Relaxed structures: Cd3PCl3

In Cd3PCl3, one Cd atom in 12 (site 2 of 3) was replaced by Li, Al or Zn. All runs used one cell of 28 atoms, in which the atoms and the lattice relaxed.

Cd3PCl3 (Pm), relaxed in PBEsol:
{"group": "Pm", "cell": {"a": 6.935, "b": 4.319, "c": 7.059, "beta": 95.0}, "sites": [["Cd", "1a", 0.5184, 0, 0.2372], ["Cd", "1a", 0.9983, 0, 0.0018], ["Cd", "1b", 0.4269, 0.5, 0.7961], ["Cl", "1a", 0.8721, 0, 0.3216], ["Cl", "1b", 0.4319, 0.5, 0.4289], ["Cl", "1b", 0.8185, 0.5, 0.8658], ["P", "1a", 0.3354, 0, 0.9248]]}

Cd3PCl3 (Pm), relaxed in r2SCAN+D3(BJ)-ATM:
{"group": "Pm", "cell": {"a": 6.774, "b": 4.391, "c": 6.845, "beta": 102.35}, "sites": [["Cd", "1a", 0.0236, 0, 0.0053], ["Cd", "1a", 0.2227, 0, 0.5537], ["Cd", "1b", 0.7596, 0.5, 0.3754], ["Cl", "1a", 0.3693, 0, 0.9177], ["Cl", "1b", 0.398, 0.5, 0.4396], ["Cl", "1b", 0.9071, 0.5, 0.7961], ["P", "1a", 0.896, 0, 0.3138]]}

Cd3PCl3 (Pm), relaxed in B3LYP:
{"group": "Pm", "cell": {"a": 7.176, "b": 4.404, "c": 7.38, "beta": 92.93}, "sites": [["Cd", "1a", 0.0014, 0, 0.9906], ["Cd", "1a", 0.5052, 0, 0.2454], ["Cd", "1b", 0.436, 0.5, 0.8077], ["Cl", "1a", 0.8571, 0, 0.2983], ["Cl", "1b", 0.4312, 0.5, 0.4423], ["Cl", "1b", 0.8283, 0.5, 0.8538], ["P", "1a", 0.3424, 0, 0.938]]}

Li substituting for Cd (site 2 of 3) in Cd3PCl3 (Pm), 1 in 12, spin-polarized, relaxed in r2SCAN:
28
Lattice="-6.4309 0 -7.3242 7.6415 0 -7.2606 7.0362 -8.2109 0.0318" pbc="T T T"
Cd 4.674 -4.005 -12.782
Cl 0.096 0 -12.397
Cl 3.919 -6.146 -11.374
Cl 3.876 -2.015 -11.355
Cd 3.801 -6.317 -8.792
Cd 10.804 -6.132 -8.776
Cd 3.768 -2.079 -8.808
Cl 6.505 -6.137 -8.494
Cl -0.532 -2.074 -8.526
Cl 6.459 -2.019 -8.441
P 3.018 -4.184 -7.723
P 10.055 -4.026 -7.691
P 2.949 0 -7.721
Cd 0.58 -4.128 -7.351
Cd -6.335 0 -7.379
P -3.88 0 -7.376
Cd 7.616 -4.082 -7.319
Cd 0.52 0 -7.246
Cd 4.069 -4.206 -5.49
Cd 4.101 0 -5.549
Cl -0.51 -4.116 -5.092
Cl 6.526 -4.095 -5.06
Li -2.826 0 -5.073
Cl -0.532 0 -5.051
Cl 3.271 -6.196 -4.063
Cl 3.314 -2.065 -4.082
Cd 3.196 -1.894 -1.499
Cl 5.853 -6.192 -1.148

Li substituting for Cd (site 2 of 3) in Cd3PCl3 (Pm), 1 in 12, spin-polarized, relaxed in PBEsol:
28
Lattice="-6.4195 0 -7.3069 7.5723 0 -7.1947 6.9959 -8.129 0.0561" pbc="T T T"
Cd 4.59 -3.981 -12.698
Cl 0.025 0 -12.341
Cl 3.851 -6.09 -11.28
Cl 3.828 -1.999 -11.274
Cd -3.244 -1.869 -8.771
Cd 3.752 -6.26 -8.715
Cd 10.747 -6.068 -8.691
Cd 3.751 -2.061 -8.747
Cl -0.565 -2.05 -8.488
Cl 6.431 -6.079 -8.432
Cl 6.407 -2.001 -8.386
P 2.968 -4.137 -7.665
P 2.912 0 -7.674
P 9.964 -3.992 -7.609
Cd -6.335 0 -7.358
Cd 0.541 -4.078 -7.314
Cd 7.537 -4.051 -7.258
P -3.892 0 -7.319
Cd 0.492 0 -7.232
Cd 4.035 0 -5.504
Cd 4.013 -4.148 -5.447
Cl -0.544 -4.084 -5.079
Cl 6.452 -4.045 -5.023
Li -2.799 0 -5.049
Cl -0.523 0 -5.041
Cl 3.252 -6.13 -4.023
Cl 3.274 -2.039 -4.029
Cl 5.83 -6.128 -1.135

Al substituting for Cd (site 2 of 3) in Cd3PCl3 (Pm), 1 in 12, relaxed in r2SCAN:
28
Lattice="-6.4566 0 -7.1187 7.5135 0 -6.9206 6.9851 -8.8028 0.0991" pbc="T T T"
Cd 1.112 0 -13.906
Cd 4.539 -4.553 -12.322
Cl -0.084 0 -11.68
Cl 3.754 -1.822 -11.117
Cl 3.69 -6.626 -10.912
Cd -3.248 -2.19 -8.371
Cd 3.737 -6.613 -8.272
Cd 3.752 -2.167 -8.322
Cd 10.737 -6.636 -8.222
Cl -0.572 -2.249 -8.192
Cl 6.413 -6.554 -8.093
Cl 6.434 -2.148 -7.877
P 2.965 -4.382 -7.532
P 2.955 0 -7.457
P 9.95 -4.42 -7.433
P -3.935 0 -7.404
Cd 0.482 0 -7.373
Cd 0.536 -4.391 -7.035
Cd 7.521 -4.411 -6.936
Cd 4.011 -4.25 -5.303
Al -3.08 0 -5.273
Cd 3.929 0 -5.183
Cl -0.908 0 -5.041
Cl -0.587 -4.3 -4.747
Cl 6.399 -4.502 -4.648
Cl 3.226 -6.98 -4.098
Cl 3.162 -2.176 -3.892
Cl 5.905 -6.655 -0.857

Al substituting for Cd (site 2 of 3) in Cd3PCl3 (Pm), 1 in 12, relaxed in PBEsol:
28
Lattice="-6.4508 0 -7.1141 7.457 0 -6.8711 6.9539 -8.7089 0.1215" pbc="T T T"
Cd 1.047 0 -13.873
Cd 4.477 -4.516 -12.29
Cl -0.133 0 -11.666
Cl 3.702 -1.832 -11.042
Cl 3.668 -6.55 -10.844
Cd -3.233 -2.163 -8.345
Cd 3.722 -2.141 -8.274
Cd 10.675 -6.568 -8.152
Cd 3.721 -6.546 -8.224
Cl -0.591 -2.221 -8.156
Cl 6.363 -6.488 -8.034
Cl 6.374 -2.128 -7.843
P 2.916 -4.338 -7.501
P 9.87 -4.371 -7.379
P -3.955 0 -7.389
P 2.908 0 -7.404
Cd 0.45 0 -7.307
Cd 0.5 -4.351 -7.011
Cd 7.454 -4.358 -6.889
Cd 3.974 -4.193 -5.298
Al -3.094 0 -5.255
Cd 3.896 0 -5.154
Cl -0.918 0 -5.017
Cl -0.621 -4.258 -4.752
Cl 6.333 -4.451 -4.631
Cl 3.198 -6.877 -4.049
Cl 3.165 -2.159 -3.851
Cl 5.871 -6.581 -0.85

Al substituting for Cd (site 2 of 3) in Cd3PCl3 (Pm), 1 in 12, relaxed in r2SCAN+D3(BJ)-ATM:
28
Lattice="-5.9267 0 -6.3866 7.8227 0 -7.0486 6.8747 -8.872 -0.331" pbc="T T T"
Cd 1.915 0 -13.235
Cd 5.504 -4.587 -12.077
Cl 4.533 -1.856 -10.957
Cl 0.865 0 -10.894
Cl 4.367 -6.678 -10.843
Cd 10.778 -6.665 -8.634
Cd 3.953 -6.663 -8.279
Cd 3.903 -2.207 -8.303
Cl 6.629 -6.566 -7.888
P 10.154 -4.433 -7.788
Cl 6.612 -2.188 -7.682
Cl -0.246 -2.306 -7.557
P 3.28 -4.439 -7.457
P 3.258 0 -7.452
P -3.537 0 -7
Cd 0.835 0 -7.005
Cd 7.848 -4.421 -6.906
Cd 0.973 -4.451 -6.575
Cd 4.556 -4.285 -5.359
Cd 4.405 0 -5.262
Al -2.584 0 -4.916
Cl -0.43 0 -4.585
Cl 6.874 -4.466 -4.531
Cl 3.585 -7.016 -4.239
Cl 0 -4.406 -4.2
Cl 3.419 -2.194 -4.125
Cd 3.005 -2.209 -1.561
Cl 5.664 -6.684 -0.964

Al substituting for Cd (site 2 of 3) in Cd3PCl3 (Pm), 1 in 12, relaxed in HSE06:
28
Lattice="-6.5836 0 -7.3158 7.5559 0 -7.0167 7.0697 -8.8159 0.1496" pbc="T T T"
Cd 1.031 0 -14.26
Cd 4.484 -4.625 -12.576
Cl -0.214 0 -12.067
Cl 3.712 -1.801 -11.299
Cl 3.726 -6.643 -11.052
Cd -3.31 -2.191 -8.518
Cd 3.76 -6.625 -8.369
Cd 3.754 -2.157 -8.446
Cd 10.824 -6.659 -8.297
Cl -0.62 -2.233 -8.332
Cl 6.449 -6.583 -8.182
Cl 6.469 -2.153 -8.029
P 2.961 -4.382 -7.644
P 10.031 -4.434 -7.494
P -4.033 0 -7.543
Cd 0.454 0 -7.489
P 2.936 0 -7.541
Cd 0.508 -4.409 -7.225
Cd 7.577 -4.407 -7.075
Cd 3.997 -4.191 -5.409
Al -3.193 0 -5.394
Cd 3.898 0 -5.253
Cl -1.015 0 -5.199
Cl -0.675 -4.325 -4.969
Cl 6.394 -4.491 -4.819
Cl 3.226 -7.015 -4.133
Cl 3.239 -2.173 -3.886
Cl 5.983 -6.663 -0.863

Zn substituting for Cd (site 2 of 3) in Cd3PCl3 (Pm), 1 in 12, relaxed in r2SCAN:
28
Lattice="-6.2252 0 -6.8235 7.6604 0 -7.0069 6.9428 -8.7102 -0.0917" pbc="T T T"
Cd 1.493 0 -13.688
Cd 4.935 -4.321 -12.268
Cl 0.36 0 -11.433
Cl 4.095 -6.513 -10.965
Cl 4.167 -2.022 -11.024
Cd 10.696 -6.553 -8.528
Cd 3.777 -6.566 -8.378
Cd 3.753 -2.157 -8.436
Cl 6.488 -6.501 -7.958
Cl -0.455 -2.21 -7.866
Cl 6.464 -2.143 -7.818
P 10.033 -4.355 -7.63
P 3.09 -4.355 -7.539
P 3.043 0 -7.493
P -3.774 0 -7.247
Cd 7.668 -4.347 -6.967
Cd 0.725 -4.364 -6.875
Cd 0.653 0 -6.922
Cd 4.217 -4.39 -5.353
Cd 4.205 0 -5.329
Zn -2.765 0 -5.208
Cl 6.609 -4.398 -4.674
Cl -0.546 0 -4.699
Cl -0.334 -4.312 -4.582
Cl 3.45 -6.689 -4.109
Cl 3.378 -2.197 -4.049
Cd 3.059 -2.145 -1.463
Cl 5.747 -6.567 -0.903

Zn substituting for Cd (site 2 of 3) in Cd3PCl3 (Pm), 1 in 12, relaxed in PBEsol:
28
Lattice="-6.362 0 -7.0442 7.4695 0 -6.9056 6.9158 -8.5872 0.0693" pbc="T T T"
Cd 1.151 0 -13.852
Cd 4.534 -4.263 -12.254
Cl -0.013 0 -11.649
Cl 3.856 -1.994 -10.978
Cl 3.781 -6.42 -10.903
Cd 3.672 -2.125 -8.377
Cd 3.672 -6.476 -8.311
Cd 10.588 -6.462 -8.307
Cl -0.567 -2.169 -8.059
Cl 6.349 -6.418 -7.99
Cl 6.34 -2.114 -7.865
P 2.942 -4.289 -7.491
P 9.857 -4.298 -7.422
P 2.904 0 -7.443
P -3.903 0 -7.34
Cd 0.549 -4.292 -6.987
Cd 0.494 0 -7.034
Cd 7.465 -4.295 -6.918
Cd 3.98 -4.324 -5.279
Zn -2.936 0 -5.287
Cd 3.963 0 -5.245
Cl -0.71 0 -4.847
Cl -0.539 -4.251 -4.743
Cl 6.376 -4.336 -4.674
Cl 3.303 -6.593 -4.003
Cl 3.227 -2.167 -3.928
Cd 3.119 -2.111 -1.336
Cl 5.786 -6.473 -0.89

Zn substituting for Cd (site 2 of 3) in Cd3PCl3 (Pm), 1 in 12, relaxed in r2SCAN+D3(BJ)-ATM:
28
Lattice="-5.8274 0 -6.2782 7.8071 0 -7.0272 6.8173 -8.7529 -0.3745" pbc="T T T"
Cd 2.044 0 -13.11
Cd 5.525 -4.344 -12.02
Cl 4.518 -6.55 -10.827
Cl 4.604 -2.043 -10.845
Cl 1.016 0 -10.783
Cd 10.629 -6.578 -8.75
Cd 3.812 -2.174 -8.375
Cd 3.879 -6.596 -8.334
P 10.081 -4.366 -7.841
Cl 6.581 -6.519 -7.714
Cl 6.538 -2.157 -7.583
P 3.264 -4.387 -7.466
P 3.204 0 -7.427
Cl -0.236 -2.234 -7.339
Cd 7.83 -4.351 -6.884
P -3.462 0 -6.925
Cd 1.013 -4.402 -6.51
Cd 0.922 0 -6.536
Cd 4.535 -4.408 -5.368
Cd 4.524 0 -5.359
Zn -2.387 0 -4.924
Cl 6.863 -4.401 -4.537
Cl -0.211 0 -4.273
Cl 3.614 -6.709 -4.192
Cl 0.045 -4.351 -4.163
Cl 3.529 -2.203 -4.175
Cd 2.889 -2.157 -1.681
Cl 5.548 -6.596 -0.93

Zn substituting for Cd (site 2 of 3) in Cd3PCl3 (Pm), 1 in 12, relaxed in HSE06:
28
Lattice="-6.4865 0 -7.2033 7.5716 0 -7.0225 7.0291 -8.6768 0.0904" pbc="T T T"
Cd 4.55 -4.311 -12.462
Cl -0.069 0 -11.963
Cl 3.905 -2.019 -11.156
Cl 3.839 -6.49 -11.072
Cd 3.695 -2.146 -8.511
Cd 3.705 -6.538 -8.438
Cd 10.724 -6.531 -8.421
Cl -0.591 -2.191 -8.213
Cl 6.438 -6.486 -8.122
Cl 6.431 -2.137 -8.018
P 2.981 -4.331 -7.592
P 10.01 -4.346 -7.501
P -3.988 0 -7.482
P 2.938 0 -7.549
Cd 0.552 -4.344 -7.162
Cd 0.495 0 -7.199
Cd 7.581 -4.333 -7.072
Cd -6.434 0 -7.144
Zn -3.02 0 -5.398
Cd 4.008 -4.366 -5.349
Cd 3.986 0 -5.319
Cl -0.759 0 -5.008
Cl -0.583 -4.305 -4.914
Cl 6.447 -4.372 -4.824
Cl 3.362 -6.658 -4.043
Cl 3.297 -2.187 -3.959
Cd 3.162 -2.138 -1.325
Cl 5.888 -6.54 -0.905

Zn substituting for Cd (site 2 of 3) in Cd3PCl3 (Pm), 1 in 12, relaxed in B3LYP:
28
Lattice="-6.6442 0 -7.4 7.6584 0 -7.1266 7.1513 -8.7763 0.1367" pbc="T T T"
Cd 4.517 -4.363 -12.689
Cl -0.185 0 -12.279
Cl 3.899 -2.041 -11.343
Cl 3.829 -6.566 -11.25
Cd -3.415 -2.163 -8.703
Cd 3.736 -6.614 -8.567
Cd 3.729 -2.171 -8.646
Cd 10.881 -6.605 -8.509
Cl -0.631 -2.214 -8.413
Cl 6.521 -6.562 -8.277
Cl 6.519 -2.162 -8.181
P 2.997 -4.38 -7.705
P 2.957 0 -7.666
P 10.149 -4.396 -7.568
P -4.1 0 -7.642
Cd -6.581 0 -7.356
Cd 0.478 0 -7.375
Cd 0.531 -4.394 -7.335
Cd 7.683 -4.382 -7.198
Zn -3.13 0 -5.536
Cd 4.01 -4.413 -5.426
Cd 3.982 0 -5.394
Cl -0.838 0 -5.18
Cl -0.658 -4.36 -5.081
Cl 6.493 -4.416 -4.944
Cl 3.392 -6.735 -4.08
Cl 3.322 -2.21 -3.986
Cl 6.012 -6.614 -0.917
